Relaxed structures: HfZr2PdNi3Sb4

Biaxial strain was applied to HfZr2PdNi3Sb4 in the (001) plane. Positive strain is tensile. Indices refer to the conventional cell of the ordered crystal (Pm). The atoms and the rest of the lattice relaxed, so that the only stress is the imposed one.

HfZr2PdNi3Sb4 (Pm), -1.6% biaxial strain in the (001) plane, relaxed in r2SCAN (VASP):
{"group": "Pm", "cell": {"a": 6.69, "b": 4.127, "c": 7.576, "beta": 92.58}, "sites": [["Hf", "1a", 0.991, 0, 0.0102], ["Ni", "1a", 0.0931, 0, 0.3669], ["Ni", "1b", 0.2741, 0.5, 0.8816], ["Ni", "1b", 0.8618, 0.5, 0.2386], ["Pd", "1a", 0.6927, 0, 0.7278], ["Sb", "1a", 0.248, 0, 0.6972], ["Sb", "1a", 0.7111, 0, 0.3656], ["Sb", "1b", 0.2404, 0.5, 0.2035], ["Sb", "1b", 0.6639, 0.5, 0.939], ["Zr", "1b", 0.4698, 0.5, 0.5219], ["Zr", "1b", 0.9533, 0.5, 0.5967]]}

HfZr2PdNi3Sb4 (Pm), -1.6% biaxial strain in the (001) plane, relaxed in PBEsol (VASP):
{"group": "Pm", "cell": {"a": 6.581, "b": 4.103, "c": 7.55, "beta": 92.57}, "sites": [["Hf", "1a", 0.9907, 0, 0.0098], ["Ni", "1a", 0.098, 0, 0.3676], ["Ni", "1b", 0.2698, 0.5, 0.8815], ["Ni", "1b", 0.8622, 0.5, 0.2394], ["Pd", "1a", 0.6904, 0, 0.7266], ["Sb", "1a", 0.2493, 0, 0.6982], ["Sb", "1a", 0.7091, 0, 0.3637], ["Sb", "1b", 0.2451, 0.5, 0.2031], ["Sb", "1b", 0.6614, 0.5, 0.9395], ["Zr", "1b", 0.4693, 0.5, 0.5228], ["Zr", "1b", 0.954, 0.5, 0.597]]}

HfZr2PdNi3Sb4 (Pm), -0.8% biaxial strain in the (001) plane, relaxed in r2SCAN (VASP):
{"group": "Pm", "cell": {"a": 6.744, "b": 4.161, "c": 7.521, "beta": 92.63}, "sites": [["Hf", "1a", 0.9901, 0, 0.0107], ["Ni", "1a", 0.0903, 0, 0.3669], ["Ni", "1b", 0.2736, 0.5, 0.8805], ["Ni", "1b", 0.8613, 0.5, 0.2385], ["Pd", "1a", 0.6965, 0, 0.7279], ["Sb", "1a", 0.2482, 0, 0.697], ["Sb", "1a", 0.7107, 0, 0.3645], ["Sb", "1b", 0.2379, 0.5, 0.2052], ["Sb", "1b", 0.6634, 0.5, 0.9377], ["Zr", "1b", 0.4726, 0.5, 0.5244], ["Zr", "1b", 0.9548, 0.5, 0.5958]]}

HfZr2PdNi3Sb4 (Pm), -0.8% biaxial strain in the (001) plane, relaxed in PBEsol (VASP):
{"group": "Pm", "cell": {"a": 6.634, "b": 4.136, "c": 7.493, "beta": 92.6}, "sites": [["Hf", "1a", 0.9897, 0, 0.0101], ["Ni", "1a", 0.0955, 0, 0.3677], ["Ni", "1b", 0.2696, 0.5, 0.8804], ["Ni", "1b", 0.8615, 0.5, 0.2394], ["Pd", "1a", 0.6932, 0, 0.7266], ["Sb", "1a", 0.2498, 0, 0.698], ["Sb", "1a", 0.7088, 0, 0.3625], ["Sb", "1b", 0.2425, 0.5, 0.2047], ["Sb", "1b", 0.6608, 0.5, 0.9382], ["Zr", "1b", 0.4721, 0.5, 0.525], ["Zr", "1b", 0.9557, 0.5, 0.5964]]}

HfZr2PdNi3Sb4 (Pm), +0.8% biaxial strain in the (001) plane, relaxed in r2SCAN (VASP):
{"group": "Pm", "cell": {"a": 6.853, "b": 4.228, "c": 7.417, "beta": 92.58}, "sites": [["Hf", "1a", 0.9884, 0, 0.0118], ["Ni", "1a", 0.0851, 0, 0.3672], ["Ni", "1b", 0.2735, 0.5, 0.8777], ["Ni", "1b", 0.8603, 0.5, 0.2382], ["Pd", "1a", 0.7029, 0, 0.7284], ["Sb", "1a", 0.248, 0, 0.6967], ["Sb", "1a", 0.71, 0, 0.3625], ["Sb", "1b", 0.2329, 0.5, 0.2082], ["Sb", "1b", 0.6633, 0.5, 0.9352], ["Zr", "1b", 0.4776, 0.5, 0.5286], ["Zr", "1b", 0.9573, 0.5, 0.5947]]}

HfZr2PdNi3Sb4 (Pm), +0.8% biaxial strain in the (001) plane, relaxed in PBEsol (VASP):
{"group": "Pm", "cell": {"a": 6.741, "b": 4.203, "c": 7.386, "beta": 92.57}, "sites": [["Hf", "1a", 0.9878, 0, 0.0106], ["Ni", "1a", 0.0904, 0, 0.3678], ["Ni", "1b", 0.2696, 0.5, 0.878], ["Ni", "1b", 0.8604, 0.5, 0.2393], ["Pd", "1a", 0.6986, 0, 0.7268], ["Sb", "1a", 0.2505, 0, 0.6976], ["Sb", "1a", 0.7084, 0, 0.3603], ["Sb", "1b", 0.2373, 0.5, 0.2078], ["Sb", "1b", 0.6603, 0.5, 0.936], ["Zr", "1b", 0.4773, 0.5, 0.529], ["Zr", "1b", 0.9587, 0.5, 0.5957]]}

HfZr2PdNi3Sb4 (Pm), +1.6% biaxial strain in the (001) plane, relaxed in r2SCAN (VASP):
{"group": "Pm", "cell": {"a": 6.907, "b": 4.262, "c": 7.368, "beta": 92.51}, "sites": [["Hf", "1a", 0.9876, 0, 0.0124], ["Ni", "1a", 0.0824, 0, 0.3675], ["Ni", "1b", 0.2735, 0.5, 0.8763], ["Ni", "1b", 0.8597, 0.5, 0.2381], ["Pd", "1a", 0.7061, 0, 0.7286], ["Sb", "1a", 0.2478, 0, 0.6966], ["Sb", "1a", 0.7096, 0, 0.3613], ["Sb", "1b", 0.2303, 0.5, 0.2097], ["Sb", "1b", 0.6636, 0.5, 0.934], ["Zr", "1b", 0.4799, 0.5, 0.5305], ["Zr", "1b", 0.9586, 0.5, 0.5942]]}

HfZr2PdNi3Sb4 (Pm), +1.6% biaxial strain in the (001) plane, relaxed in PBEsol (VASP):
{"group": "Pm", "cell": {"a": 6.795, "b": 4.236, "c": 7.335, "beta": 92.52}, "sites": [["Hf", "1a", 0.987, 0, 0.0107], ["Ni", "1a", 0.0876, 0, 0.368], ["Ni", "1b", 0.2695, 0.5, 0.8768], ["Ni", "1b", 0.8599, 0.5, 0.2394], ["Pd", "1a", 0.7011, 0, 0.7269], ["Sb", "1a", 0.2509, 0, 0.6974], ["Sb", "1a", 0.7082, 0, 0.3591], ["Sb", "1b", 0.2347, 0.5, 0.2094], ["Sb", "1b", 0.6603, 0.5, 0.935], ["Zr", "1b", 0.4798, 0.5, 0.5307], ["Zr", "1b", 0.9602, 0.5, 0.5956]]}

HfZr2PdNi3Sb4 (Pm), +1.6% biaxial strain in the (001) plane, other dimensions held, relaxed in r2SCAN (VASP):
{"group": "Pm", "cell": {"a": 6.907, "b": 4.262, "c": 7.469, "beta": 92.64}, "sites": [["Hf", "1a", 0.9884, 0, 0.0128], ["Ni", "1a", 0.0827, 0, 0.3667], ["Ni", "1b", 0.2738, 0.5, 0.8772], ["Ni", "1b", 0.8601, 0.5, 0.2378], ["Pd", "1a", 0.7061, 0, 0.7285], ["Sb", "1a", 0.2463, 0, 0.6967], ["Sb", "1a", 0.7105, 0, 0.3642], ["Sb", "1b", 0.2311, 0.5, 0.2087], ["Sb", "1b", 0.6654, 0.5, 0.9333], ["Zr", "1b", 0.4777, 0.5, 0.53], ["Zr", "1b", 0.9571, 0.5, 0.5931]]}

HfZr2PdNi3Sb4 (Pm), +1.6% biaxial strain in the (001) plane, other dimensions held, relaxed in PBEsol (VASP):
{"group": "Pm", "cell": {"a": 6.795, "b": 4.236, "c": 7.439, "beta": 92.64}, "sites": [["Hf", "1a", 0.9878, 0, 0.0111], ["Ni", "1a", 0.0885, 0, 0.3673], ["Ni", "1b", 0.2695, 0.5, 0.8776], ["Ni", "1b", 0.8603, 0.5, 0.2391], ["Pd", "1a", 0.7003, 0, 0.727], ["Sb", "1a", 0.2496, 0, 0.6974], ["Sb", "1a", 0.7098, 0, 0.3624], ["Sb", "1b", 0.2353, 0.5, 0.2082], ["Sb", "1b", 0.6619, 0.5, 0.9344], ["Zr", "1b", 0.4775, 0.5, 0.5297], ["Zr", "1b", 0.9588, 0.5, 0.5949]]}
